Relaxed structures: Sr2CeIrO6

Films of Sr2CeIrO6 with (010) faces were cut to different thicknesses. Each has the bulk's composition, and bare surfaces. The in-plane lattice was held at the bulk's, and all atoms relaxed.

Sr2CeIrO6 (P21/c), spin-polarized, relaxed in PBEsol:
{"group": "P2_1/c", "cell": {"a": 5.789, "b": 5.843, "c": 9.991, "beta": 124.8}, "sites": [["Ce", "2a", 0, 0, 0], ["Ir", "2d", 0.5, 0, 0.5], ["O", "4e", 0.1897, 0.5173, 0.7645], ["O", "4e", 0.2682, 0.2019, 0.5398], ["O", "4e", 0.3417, 0.7268, 0.5398], ["Sr", "4e", 0.262, 0.5382, 0.2517]]}

Sr2CeIrO6 (P21/c), spin-polarized, relaxed in r2SCAN (doubtful):
{"group": "P2_1/c", "cell": {"a": 5.839, "b": 5.874, "c": 10.042, "beta": 124.95}, "sites": [["Ce", "2a", 0, 0, 0], ["Ir", "2d", 0.5, 0, 0.5], ["O", "4e", 0.1883, 0.5178, 0.7658], ["O", "4e", 0.268, 0.2071, 0.5412], ["O", "4e", 0.3431, 0.7301, 0.5419], ["Sr", "4e", 0.2629, 0.5363, 0.2517]]}

The (010) surface of Sr2CeIrO6 (P21/c), 5.8 Å film, spin-polarized, relaxed in PBEsol:
20
Lattice="5.7894 -0.0002 0 -0.0872 8.2037 0 0 0 18.5719" pbc="T T F"
O 4.768 4.044 6.775
O 4.529 0.115 6.926
Ce 2.968 4.07 7.618
Sr 5.561 6.256 7.927
Ir 3.004 0.009 8.01
O 2.612 1.932 7.96
Sr 5.714 1.991 8.033
O 3.04 6.24 8.004
O 1.012 4.23 8.847
O 1.137 8.027 9.051
O 4.075 3.925 9.521
O 3.95 0.128 9.725
Sr 2.775 6.093 10.539
O 0.189 2.138 10.568
Sr 2.71 2.155 10.645
Ir 0.065 4.111 10.562
O 5.463 6.034 10.612
Ce 0.029 8.172 10.954
O 1.59 4.217 11.646
O 1.83 8.146 11.797

The (010) surface of Sr2CeIrO6 (P21/c), 5.8 Å film, spin-polarized, relaxed in r2SCAN:
20
Lattice="5.8403 0.0007 0 -0.0868 8.2294 0 0 0 18.5719" pbc="T T F"
O 4.807 4.041 6.769
O 4.534 0.136 6.909
Ce 3.004 4.076 7.608
Sr 5.624 6.264 7.917
Ir 3.013 0.011 7.964
O 2.588 1.943 7.95
Sr 5.783 2.006 8.05
O 3.083 6.257 7.982
O 1.058 4.27 8.858
O 1.157 8.032 9.031
O 4.12 3.918 9.541
O 4.022 0.155 9.714
Sr 2.819 6.12 10.522
O 0.206 2.142 10.59
Ir 0.05 4.126 10.608
O 5.465 6.058 10.622
Sr 2.748 2.149 10.655
Ce 0.041 8.191 10.964
O 1.57 4.251 11.663
O 1.844 8.155 11.803

The (010) surface of Sr2CeIrO6 (P21/c), 8.8 Å film, spin-polarized, relaxed in PBEsol:
30
Lattice="5.7894 -0.0002 0 -0.0872 8.2037 0 0 0 21.4935" pbc="T T F"
O 4.591 0.141 6.915
O 4.855 4.048 6.891
Ce 2.992 4.057 7.717
O 2.564 1.926 7.766
Ir 3.022 0.026 7.906
Sr 5.636 6.178 7.892
O 3.134 6.25 8
Sr 0.008 2.088 8.074
O 1.18 8.02 8.93
O 1.194 4.28 9.135
O 3.851 0.231 9.632
O 4.135 3.835 9.577
Sr 2.819 6.03 10.548
Ce 0 0 10.747
Ir -0.044 4.102 10.747
O 5.403 6.064 10.71
O 0.299 2.14 10.783
Sr 2.883 2.174 10.945
O 1.567 4.369 11.917
O 1.851 7.973 11.861
O 4.509 3.923 12.358
O 4.522 0.184 12.564
Sr 5.694 6.116 13.419
O 2.568 1.954 13.493
Sr 0.067 2.025 13.602
Ir 2.68 8.178 13.587
O 3.138 6.277 13.727
Ce 2.711 4.147 13.777
O 0.847 4.156 14.602
O 1.111 8.062 14.578

The (010) surface of Sr2CeIrO6 (P21/c), 8.8 Å film, spin-polarized, relaxed in r2SCAN:
30
Lattice="5.8403 0.0007 0 -0.0868 8.2294 0 0 0 21.4935" pbc="T T F"
O 4.622 0.138 6.902
O 4.88 4.053 6.864
O 2.562 1.933 7.727
Ce 3.026 4.062 7.698
Ir 3.042 0.028 7.873
Sr 5.686 6.197 7.886
O 3.152 6.268 7.986
Sr 0.009 2.082 8.066
O 1.19 8.045 8.919
O 1.199 4.29 9.125
O 3.906 0.257 9.597
O 4.183 3.835 9.569
Sr 2.843 6.063 10.545
Ce 0 0 10.747
Ir -0.043 4.115 10.747
O 5.432 6.096 10.693
O 0.321 2.134 10.801
Sr 2.911 2.167 10.949
O 1.571 4.395 11.924
O 1.847 7.973 11.897
O 4.555 3.94 12.368
O 4.564 0.185 12.575
Sr 5.744 6.148 13.427
O 2.601 1.962 13.508
Sr 0.068 2.033 13.607
Ir 2.711 8.202 13.621
Ce 2.728 4.168 13.795
O 3.192 6.297 13.766
O 0.873 4.177 14.629
O 1.131 8.092 14.591

The (010) surface of Sr2CeIrO6 (P21/c), 11.7 Å film, spin-polarized, relaxed in PBEsol:
40
Lattice="5.7894 -0.0002 0 -0.0872 8.2037 0 0 0 24.4151" pbc="T T F"
O 4.564 0.161 6.908
O 4.839 4.051 6.877
Ce 2.984 4.059 7.708
O 2.549 1.918 7.801
Ir 3.021 0.022 7.934
Sr 5.63 6.206 7.851
Sr 0.011 2.079 8.042
O 3.158 6.251 8.003
O 1.188 7.971 8.987
O 1.162 4.346 9.072
O 4.101 3.804 9.568
O 3.783 0.188 9.705
Sr 2.734 6.108 10.525
O 0.324 2.143 10.624
Ir 5.736 4.091 10.679
O 5.345 6.045 10.724
Ce 5.783 0.004 10.789
Sr 2.855 2.101 10.963
O 1.514 4.358 11.866
O 1.617 7.926 12.144
O 4.555 3.824 12.271
O 4.453 0.256 12.549
Sr 5.706 6.203 13.452
Ce 2.844 4.106 13.627
O 2.494 1.943 13.691
Ir 2.798 8.193 13.736
O 3.175 6.245 13.792
Sr 5.672 2.006 13.89
O 0.844 4.29 14.71
O 1.163 7.906 14.848
O 4.101 0.244 15.343
O 4.126 3.869 15.429
O 0.307 2.149 16.412
Sr 2.862 6.181 16.373
Ir 0.083 4.124 16.481
Sr 2.779 2.104 16.564
O 5.4 6.02 16.614
Ce 0.046 8.161 16.707
O 1.626 4.263 17.507
O 1.901 8.153 17.538

The (010) surface of Sr2CeIrO6 (P21/c), 11.7 Å film, spin-polarized, relaxed in r2SCAN:
40
Lattice="5.8403 0.0007 0 -0.0868 8.2294 0 0 0 24.4151" pbc="T T F"
O 4.595 0.162 6.882
O 4.867 4.058 6.853
Ce 3.02 4.064 7.687
O 2.546 1.931 7.764
Sr 5.677 6.243 7.83
Ir 3.037 0.024 7.883
Sr 0.008 2.067 8.033
O 3.172 6.267 7.972
O 1.197 7.993 8.982
O 1.154 4.369 9.065
O 4.155 3.799 9.561
O 3.855 0.209 9.653
Sr 2.769 6.15 10.515
O 0.351 2.134 10.624
Ir 5.791 4.104 10.673
O 5.374 6.081 10.717
Ce 5.838 0.006 10.784
Sr 2.883 2.083 10.959
O 1.522 4.388 11.854
O 1.653 7.942 12.14
O 4.617 3.827 12.275
O 4.486 0.274 12.561
Sr 5.759 6.198 13.456
Ce 2.875 4.12 13.631
O 2.497 1.966 13.698
Ir 2.827 8.218 13.743
O 3.227 6.249 13.791
Sr 5.732 2.035 13.9
O 0.891 4.323 14.762
O 1.191 7.913 14.854
O 4.117 0.254 15.35
O 4.16 3.878 15.433
O 0.296 2.152 16.443
Sr 2.885 6.182 16.382
Ir 0.073 4.138 16.532
Sr 2.8 2.128 16.585
O 5.423 6.046 16.651
Ce 0.057 8.178 16.728
O 1.631 4.277 17.533
O 1.904 8.172 17.562
